Crystal record: La2PTe (Pmmn)

This crystal was modelled from La2AsTe (Pmmn) by replacing As by P.

How was it computed?
r2SCAN: meta-GGA DFT (our DFT code), gave the structure
HSE06: hybrid DFT (our DFT code), relaxed for itself
PBEsol: plane-wave DFT (our DFT code), relaxed for itself

Computing times, on virtual CPUs of a shared AMD EPYC server
Method | k-points | One run
r2SCAN (our DFT code) | 8×6×4 | 2.1 min on 1 CPU
PBEsol (our DFT code) | 8×6×4 | 53 s on 1 CPU
r2SCAN+D4 (VASP) | 8×6×4 | not given
HSE06 (our DFT code) | 7×5×3 | 61 s on 4 CPUs
HSE03 (our DFT code) | 7×5×3 | 57 s on 4 CPUs
One run is the wall time to compute the 8-atom cell from scratch, at fixed geometry with those k-points, plus any analysis of its bands, orbitals and charges, which differs between methods.

The formation energy's elemental references include orthorhombic P. HSE06 tends to make a metal's bands too wide and its moments too large, so a GGA is often nearer to measurement. The density of states is a broadened average over interpolated bands, and can be 20% or more from the value at the Fermi level itself.

Where are the atoms?
The crystal is orthorhombic, Pmmn (No. 59, origin choice 1), with a = 4.355 Å, b = 6.290 Å, c = 9.059 Å. Its sites are P 2b (0, 1/2, 0.121); Te 2b (1/2, 0, 0.381); La 2a (0, 0, 0.103), 2a (0, 0, 0.660).

What does the calculation predict?
Property | Method and value
Formation energy (eV/atom) | r2SCAN gives −1.889, HSE06 gives −1.874, PBEsol gives −1.637
Volume per atom (Å³) | r2SCAN gives 31.02, HSE06 gives 30.59, PBEsol gives 29.61
Bulk modulus (GPa) | r2SCAN gives 65, HSE06 gives 66, PBEsol gives 69
Density of states within 0.4 eV of E_F (states/eV per atom) | r2SCAN gives 0.40, HSE06 gives 0.30, PBEsol gives 0.40
Shear modulus (GPa) | r2SCAN gives 36, HSE06 gives 37, PBEsol gives 36
Debye temperature from elasticity (K) | r2SCAN gives 263, HSE06 gives 266, PBEsol gives 262

It has no band gap in r2SCAN, and the states at the Fermi level are mainly La d. It has none in HSE06 or HSE03 either.

What is known of its stability?
At 0 K, PBEsol finds no imaginary vibration at the zone centre.